Monoclinic ZnTaVO6 from first principles

This crystal was built from ZnV2O6 (C2/m) by replacing 50% of the V by Ta in an ordered pattern.

Method
The geometry is from r2SCAN (VASP, 520 eV cutoff) under symmetry constraints. Single-point runs followed with the hybrid HSE06 (VASP). Values from PBEsol (GPAW) and the machine-learned potential PET-OMat-S follow a separate relaxation.

Computing times, on virtual CPUs of a shared Intel Xeon server
Method | k-points | One run
r2SCAN (VASP) | 8×8×4 | not given
r2SCAN (GPAW) | 8×8×4 | 10 min on 8 CPUs
PBEsol (GPAW) | 8×8×4 | 2.7 min on 8 CPUs
MN12-SX (VASP) | 4×4×2 | not given
HSE06 (VASP) | 4×4×2 | not given
HSE06+BSE (VASP) | 8×8×4 | not given
PET-OMat-S | n/a | under 1 s on 1 CPU
One run is the wall time to compute the 9-atom cell from scratch, at fixed geometry with those k-points, plus any analysis of its bands, orbitals and charges, which differs between methods. The time of a method with +BSE in its name includes its semilocal bands and screening, but not the run whose gap it borrows.

Properties
Property | Method and value
Band gap (eV) | r2SCAN gives 2.42, HSE06 gives 3.65, PBEsol gives 2.16
Formation energy (eV/atom) | r2SCAN gives −2.537, PBEsol gives −2.289
Volume per atom (Å³) | r2SCAN gives 11.64, PBEsol gives 11.58, PET-OMat-S gives 12.14
Harmonic-mean hole mass (m_e) | r2SCAN gives 1.59

In r2SCAN the valence edge is mainly O p; the conduction edge is mainly V d. Excitons were added by the Bethe-Salpeter equation (HSE06+BSE, in VASP), on r2SCAN bands moved rigidly to the gap of HSE06. In tests, such excitons' binding energies lay 10 to 90% above those of published calculations. The ions are held still. In a polar crystal their screening weakens the real binding, at times severalfold if it is well under 1 eV. The equation's k-mesh and limited bands can put its refractive index 5% off, or 10% near the absorption edge. HSE06's gap is often 1 to 3 eV too narrow in a wide-gap crystal, and about 1 eV in a thin film, which puts the excitons too low by as much, and an index up to 15% too high. In HSE06+BSE, the lowest direct exciton's binding energy is 0.95 eV, the lowest bright exciton's energy is 3.24 eV and the mean refractive index at 589 nm is 2.31. The binding energy counts from the smallest direct gap, and that exciton is dark or weak.

Stability
At 0 K, PET-OMat-S finds it unstable against strain.

Structure
The crystal is monoclinic (Cm). Its primitive cell in POSCAR format:
ZnTaVO6
1.0
4.7693 -1.8374 -0.0167
4.7693 1.8374 -0.0167
-2.5504 0 5.9865
O Ta V Zn
6 1 1 1
Direct
0.0166 0.0166 0.7214
0.9789 0.9789 0.2953
0.3079 0.3079 0.4246
0.6941 0.6941 0.5545
0.3513 0.3513 0.9075
0.6712 0.6712 0.109
0.1827 0.1827 0.6422
0.8158 0.8158 0.3513
0.9815 0.9815 0.9941

Ta has 6 O at 1.84 to 2.33 Å; V has 5 O at 1.63 to 2.08 Å; Zn has 6 O at 1.93 to 2.48 Å.